Crystal record: SrFe3O4 (R-3c)

The starting structure is that of CaPd3O4 (Pm-3n), with Pd replaced by Fe, and Ca replaced by Sr.

Method
VASP relaxed the atoms and the lattice in PBE+U, with PBE PAW potentials (O, Fe_pv, Sr_sv), a 520 eV cutoff, Gaussian smearing of 0.05 eV, U = 5.3 eV on Fe d and 4×4×4 k-points along the computed cell's own vectors. r2SCAN was run once at that geometry, with no U, from the same starting spins. The spins are collinear and spin–orbit coupling is left out, so no moment has an orbital part. An atom's moment is the part within a sphere round it, so the atoms' moments needn't add up to the cell's. In a test, such moments on V to Ni lay typically 0.2 to 0.4 μB from measured ordered moments. In a test, a search of spin orders like the one below ended with antiparallel spins for three in four known antiferromagnets, and with parallel ones for seven in eight ferromagnets.

Computing times, on virtual CPUs of a shared server
Method | k-points | Work | Runs | Total CPU time
PBE+U (VASP) | 4×4×4 | 1 cell of 16 atoms, relaxed | 6 | 47 min
r2SCAN (VASP) | 4×4×4 | 1 cell of 16 atoms, fixed geometry | 1 | 18 min
A total includes any relaxation, mostly from another method's geometry, and further runs for band edges, spin states, other properties or references, whose cells and meshes can differ.

The relaxed crystal lies within 0.1 Å of the higher symmetry Pm-3n. In a test of crystals so near a higher symmetry, about one in twenty had stopped over 1 meV per atom short of its minimum. The PBE+U formation energy is against the pure elements, each relaxed by the same method but with no U on Fe. It includes the fitted corrections of Wang et al. (2021) that the Materials Project uses: −0.687 eV for each O and −2.256 eV for each Fe. In a test on known compounds, such values lay typically 0.05 eV per atom from measured enthalpies, and over 0.18 in one case of ten. It doesn't show whether the crystal is stable against other compounds.

Results
Net spin moment of the 16-atom cell: PBE+U gives 0.00 μB, r2SCAN gives 0.00 μB
Formation energy: PBE+U gives −1.810 eV/atom
Volume: PBE+U gives 12.89 Å³ per atom

In PBE+U the state given has antiparallel spins that cancel, and a gap at the computed k-points. Its spins started with sizes of 5 μB on Fe. The crystal was first relaxed from a start with parallel spins, and two other patterns of signs were then tried at that geometry. The lower lay 50 meV per atom of Fe below the first state, so it was relaxed in its turn and is the one given. The first had parallel spins, with a net moment of 24.00 μB for this cell. An order that wasn't tried may lie lower. The relaxation kept the symmetry of the atoms and their starting spins. Any distortions of under 0.02 Å were then averaged out. The crystal started in the space group Pm-3n and ended in R-3c. That change may belong to this one state at 0 K, and need not be seen in a sample.

Structure
The crystal is trigonal (R-3c). Its 16-atom cell in fractional coordinates:
a, b, c = 5.908, 5.908, 5.908 Å; α, β, γ = 89.94°, 89.94°, 90.06°
O 0.2481 0.2519 0.25
O 0.75 0.2481 0.7481
O 0.75 0.75 0.25
O 0.2519 0.75 0.7519
O 0.7519 0.7481 0.75
O 0.25 0.7519 0.2519
O 0.25 0.25 0.75
O 0.7481 0.25 0.2481
Fe 0.0004 0.4996 0.25
Fe 0.9996 0.5004 0.75
Fe 0.4996 0.75 0.9996
Fe 0.5004 0.25 0.0004
Fe 0.75 0.0004 0.5004
Fe 0.25 0.9996 0.4996
Sr 0.5 0.5 0.5
Sr 0 0 0

Spin moments in μB, in the same order of atoms:
PBE+U: −0.04 −0.04 0.12 −0.04 0.04 0.04 −0.12 0.04 3.74 −3.74 3.74 −3.74 3.74 −3.74 0.00 0.00
r2SCAN: −0.06 −0.06 0.20 −0.06 0.06 0.06 −0.20 0.06 3.62 −3.62 3.62 −3.62 3.62 −3.62 0.00 0.00